Tetragonal MnCo2Al2Ga2 from first principles

This crystal was derived from MnCo2Ga4 (P4/mmm) by making a 2 + 2 superlattice of Ga and Al (001) planes (on the ordered crystal's own axes).

How was it computed?
PBEsol: plane-wave DFT (VASP), gave the structure

Computing times, on virtual CPUs of a shared AMD EPYC server
Method | k-points | One run
PBEsol (VASP) | 8×8×3 | not given
PBEsol+DMFT (w2dynamics) | 10×10×4 | 14 min on 16 CPUs
One run is the wall time to compute the 14-atom cell from scratch, at fixed geometry with those k-points, plus any analysis of its bands, orbitals and charges, which differs between methods. DMFT's k-points and times are for primitive cells, which can have fewer atoms, and one run covers its bands and all the iterations of its loop.

The formation energy's elemental references include antiferromagnetic fcc Mn. The anisotropy is the energy with the spins across an axis, as a mean over such directions, less that with them along it. Here that axis is the crystal's main axis of symmetry. It is the spin-orbit part alone, with no dipolar or shape energy, for a perfectly ordered crystal at 0 K, from the magnetic force theorem on a finer k-mesh than the one listed (in the first method, 16×16×6). In tests on 17 metals, PBEsol gave the measured sign for 16, but came within a factor of two for only 10. The spins were started parallel, and another order may lie lower. The k-mesh alone can make changes of about 3% in the density of states, so its trend here is hardly resolved.

Where are the atoms?
The crystal is tetragonal (P4/mmm). Its primitive cell in extended XYZ format, in Å:
14
Lattice="3.9886 0 0 0 3.9886 0 0 0 11.3911" pbc="T T T"
Mn 0 0 11.369
Mn 0 0 5.718
Co 0 0 2.848
Co 0 0 8.543
Co 1.994 1.994 11.378
Co 1.994 1.994 5.709
Al 0 1.994 1.501
Al 0 1.994 4.195
Al 1.994 0 1.501
Al 1.994 0 4.195
Ga 0 1.994 7.201
Ga 0 1.994 9.886
Ga 1.994 0 7.201
Ga 1.994 0 9.886

What does the calculation predict?
Property | PBEsol
Formation energy (eV/atom) | −0.347
Spin moment per atom (μB) | 0.23
Volume per atom (Å³) | 12.94
Magnetocrystalline anisotropy (positive for an easy axis), in meV/atom | 0.014

It has no band gap in PBEsol, and the states at the Fermi level are mainly Mn d and Co d. Dynamical mean-field theory (PBEsol+DMFT in w2dynamics; U = 7.3 eV and J = 0.88 eV on Co d; U = 6 eV and J = 0.76 eV on Mn d) describes the paramagnet at 600 K. Such results depend on U and J. The paramagnet is a metal whose quasiparticles are damped, so its mass enhancement is rough. It has a mass enhancement of 2.6 and unscreened d moments of up to 1.6 μB.